Relaxed structures: PdTe2

In PdTe2, one Pd atom in 9 was replaced by Fe, In or Sb. All runs used one cell of 27 atoms, in which the atoms and the lattice relaxed.

PdTe2 (P-3m1), relaxed in r2SCAN+rVV10:
{"group": "P-3m1", "cell": {"a": 4.051, "c": 5.142}, "sites": [["Pd", "1a", 0, 0, 0], ["Te", "2d", "1/3", "2/3", 0.7325]]}

Fe substituting for Pd in PdTe2 (P-3m1), 1 in 9, relaxed in r2SCAN:
{"group": "R-3m", "cell": {"a": 12.122, "c": 15.699}, "sites": [["Fe", "3a", 0, 0, 0], ["Pd", "6c", 0, 0, 0.3329], ["Pd", "18f", 0, 0.3299, 0], ["Te", "18h", 0.1035, 0.2069, 0.9146], ["Te", "18h", 0.1082, 0.5541, 0.247], ["Te", "18h", 0.1104, 0.5552, 0.9112]]}

Fe substituting for Pd in PdTe2 (P-3m1), 1 in 9, relaxed in PBEsol:
{"group": "R-3m", "cell": {"a": 12.027, "c": 15.25}, "sites": [["Fe", "3a", 0, 0, 0], ["Pd", "6c", 0, 0, 0.3343], ["Pd", "18f", 0, 0.3298, 0], ["Te", "18h", 0.1031, 0.2063, 0.9129], ["Te", "18h", 0.1079, 0.5539, 0.2445], ["Te", "18h", 0.1106, 0.5553, 0.9107]]}

Fe substituting for Pd in PdTe2 (P-3m1), 1 in 9, relaxed in r2SCAN+rVV10:
{"group": "R-3m", "cell": {"a": 12.067, "c": 15.498}, "sites": [["Fe", "3a", 0, 0, 0], ["Pd", "6c", 0, 0, 0.3334], ["Pd", "18f", 0, 0.33, 0], ["Te", "18h", 0.1036, 0.2072, 0.9134], ["Te", "18h", 0.1082, 0.5541, 0.2454], ["Te", "18h", 0.1106, 0.5553, 0.9102]]}

In substituting for Pd in PdTe2 (P-3m1), 1 in 9, relaxed in r2SCAN:
{"group": "R-3m", "cell": {"a": 12.303, "c": 15.919}, "sites": [["In", "3a", 0, 0, 0], ["Pd", "6c", 0, 0, 0.3343], ["Pd", "18f", 0, 0.3356, 0], ["Te", "18h", 0.0969, 0.5484, 0.5766], ["Te", "18h", 0.1106, 0.2212, 0.5796], ["Te", "18h", 0.1108, 0.2217, 0.2481]]}

In substituting for Pd in PdTe2 (P-3m1), 1 in 9, relaxed in PBEsol:
{"group": "R-3m", "cell": {"a": 12.221, "c": 15.34}, "sites": [["In", "3a", 0, 0, 0], ["Pd", "6c", 0, 0, 0.3337], ["Pd", "18f", 0, 0.3357, 0], ["Te", "18h", 0.0965, 0.5483, 0.575], ["Te", "18h", 0.1105, 0.2211, 0.5773], ["Te", "18h", 0.1108, 0.2217, 0.2452]]}

In substituting for Pd in PdTe2 (P-3m1), 1 in 9, relaxed in r2SCAN+rVV10:
{"group": "R-3m", "cell": {"a": 12.248, "c": 15.659}, "sites": [["In", "3a", 0, 0, 0], ["Pd", "6c", 0, 0, 0.334], ["Pd", "18f", 0, 0.3357, 0], ["Te", "18h", 0.0975, 0.5488, 0.5756], ["Te", "18h", 0.1106, 0.2212, 0.5779], ["Te", "18h", 0.1108, 0.2217, 0.246]]}

Sb substituting for Pd in PdTe2 (P-3m1), 1 in 9, relaxed in r2SCAN:
{"group": "R-3m", "cell": {"a": 12.295, "c": 15.949}, "sites": [["Pd", "6c", 0, 0, 0.336], ["Pd", "18f", 0, 0.3345, 0], ["Sb", "3a", 0, 0, 0], ["Te", "18h", 0.0951, 0.5475, 0.5729], ["Te", "18h", 0.1105, 0.221, 0.5779], ["Te", "18h", 0.1108, 0.2216, 0.2502]]}

Sb substituting for Pd in PdTe2 (P-3m1), 1 in 9, relaxed in PBEsol:
{"group": "R-3m", "cell": {"a": 12.22, "c": 15.396}, "sites": [["Pd", "6c", 0, 0, 0.3348], ["Pd", "18f", 0, 0.3347, 0], ["Sb", "3a", 0, 0, 0], ["Te", "18h", 0.0949, 0.5475, 0.5721], ["Te", "18h", 0.1104, 0.2209, 0.5763], ["Te", "18h", 0.1108, 0.2216, 0.2468]]}

Sb substituting for Pd in PdTe2 (P-3m1), 1 in 9, relaxed in r2SCAN+rVV10:
{"group": "R-3m", "cell": {"a": 12.251, "c": 15.697}, "sites": [["Pd", "6c", 0, 0, 0.3357], ["Pd", "18f", 0, 0.3346, 0], ["Sb", "3a", 0, 0, 0], ["Te", "18h", 0.0956, 0.5478, 0.5723], ["Te", "18h", 0.1105, 0.221, 0.5764], ["Te", "18h", 0.1108, 0.2215, 0.2482]]}
